Tetragonal Fe2Co3Pd3 from first principles

This crystal was derived from Fe2Co3Ni3 (P4mm; itself made from Ni3Fe by substitution) by replacing Ni by Pd.

Structure relaxed by PBEsol in the program Quantum ESPRESSO. Relaxed separately: the machine-learned potential PET-OMat-S.

Computing times, on virtual CPUs of a shared server
Method | k-points | One run
PBEsol (Quantum ESPRESSO) | 11×11×6 | 2.7 min on 16 CPUs
PET-OMat-S | n/a | under 1 s on 1 CPU
One run is the wall time to compute the 8-atom cell from scratch, at fixed geometry with those k-points, plus any analysis of its bands, orbitals and charges, which differs between methods.

The density of states is a broadened average over interpolated bands, and can be 20% or more from the value at the Fermi level itself. The spins were started parallel, and another order may lie lower.

The crystal is tetragonal (P4mm). Its primitive cell in extended XYZ format, in Å:
8
Lattice="3.7112 0 0 0 3.7112 0 0 0 7.176" pbc="T T T"
Fe 0 0 6.981
Fe 0 0 3.72
Co 1.856 1.856 3.732
Co 1.856 0 5.313
Co 0 1.856 5.313
Pd 1.856 1.856 7.069
Pd 1.856 0 1.876
Pd 0 1.856 1.876

Property | PBEsol | PET-OMat-S
Formation energy (eV/atom) | −0.017 | −0.031
Spin moment per atom (μB) | 1.47 | n/a
Volume per atom (Å³) | 12.35 | 12.89
Bulk modulus (GPa) | n/a | 133
Density of states at E_F (states/eV per atom) | 0.76 | n/a

It has no band gap in PBEsol. The force field EAM disagrees on the bulk modulus, giving 181 GPa.

At 0 K, PET-OMat-S finds no imaginary vibration in a supercell of 32 atoms.